Relaxed structures: TiNbNi2Cu2

Superlattices of TiNbNi2Cu2 and TiNbCo2Cu2 were built with (0001) interfaces. Each has n planes of Ni and then n of Co, and n was varied. Each stands free: its atoms and lattice relaxed, so the two kinds of layer share one in-plane lattice. The two pure crystals are given unstrained, in the same structure.

TiNbNi2Cu2 (P-3m1), relaxed in BEEF-vdW (VASP):
{"group": "P-3m1", "cell": {"a": 4.221, "c": 5.211}, "sites": [["Cu", "2d", "1/3", "2/3", 0.7712], ["Nb", "1b", 0, 0, 0.5], ["Ni", "2d", "1/3", "2/3", 0.2663], ["Ti", "1a", 0, 0, 0]]}

TiNbCoNiCu2 (P3m1), 1 + 1 superlattice, relaxed in PBEsol (GPAW):
{"group": "P3m1", "cell": {"a": 4.138, "c": 5.104}, "sites": [["Co", "1b", "1/3", "2/3", 0.3176], ["Cu", "1b", "1/3", "2/3", 0.8093], ["Cu", "1c", "2/3", "1/3", 0.1925], ["Nb", "1a", 0, 0, 0.4906], ["Ni", "1c", "2/3", "1/3", 0.6915], ["Ti", "1a", 0, 0, 0.9985]]}

TiNbCoNiCu2 (P3m1), 1 + 1 superlattice, relaxed in BEEF-vdW (VASP):
{"group": "P3m1", "cell": {"a": 4.209, "c": 5.202}, "sites": [["Co", "1b", "1/3", "2/3", 0.3196], ["Cu", "1b", "1/3", "2/3", 0.8116], ["Cu", "1c", "2/3", "1/3", 0.1906], ["Nb", "1a", 0, 0, 0.4898], ["Ni", "1c", "2/3", "1/3", 0.69], ["Ti", "1a", 0, 0, 0.9984]]}

TiNbCoNiCu2 (P-3m1), 2 + 2 superlattice, relaxed in PBEsol (GPAW):
{"group": "P-3m1", "cell": {"a": 4.137, "c": 10.218}, "sites": [["Co", "2d", "1/3", "2/3", 0.9085], ["Cu", "2d", "1/3", "2/3", 0.1538], ["Cu", "2d", "1/3", "2/3", 0.6508], ["Nb", "1a", 0, 0, 0], ["Nb", "1b", 0, 0, 0.5], ["Ni", "2d", "1/3", "2/3", 0.3997], ["Ti", "2c", 0, 0, 0.2541]]}

TiNbCoNiCu2 (P-3m1), 2 + 2 superlattice, relaxed in BEEF-vdW (VASP):
{"group": "P-3m1", "cell": {"a": 4.209, "c": 10.404}, "sites": [["Co", "2d", "1/3", "2/3", 0.91], ["Cu", "2d", "1/3", "2/3", 0.1549], ["Cu", "2d", "1/3", "2/3", 0.6528], ["Nb", "1a", 0, 0, 0], ["Nb", "1b", 0, 0, 0.5], ["Ni", "2d", "1/3", "2/3", 0.4009], ["Ti", "2c", 0, 0, 0.2543]]}

TiNbCo2Cu2 (P-3m1), unstable to distortion according to a learned potential, relaxed in PBEsol (GPAW):
{"group": "P-3m1", "cell": {"a": 4.119, "c": 5.123}, "sites": [["Co", "2d", "1/3", "2/3", 0.3276], ["Cu", "2d", "1/3", "2/3", 0.8243], ["Nb", "1b", 0, 0, 0.5], ["Ti", "1a", 0, 0, 0]]}

TiNbCo2Cu2 (P-3m1), unstable to distortion according to a learned potential, relaxed in BEEF-vdW (VASP):
{"group": "P-3m1", "cell": {"a": 4.185, "c": 5.222}, "sites": [["Co", "2d", "1/3", "2/3", 0.3282], ["Cu", "2d", "1/3", "2/3", 0.8247], ["Nb", "1b", 0, 0, 0.5], ["Ti", "1a", 0, 0, 0]]}
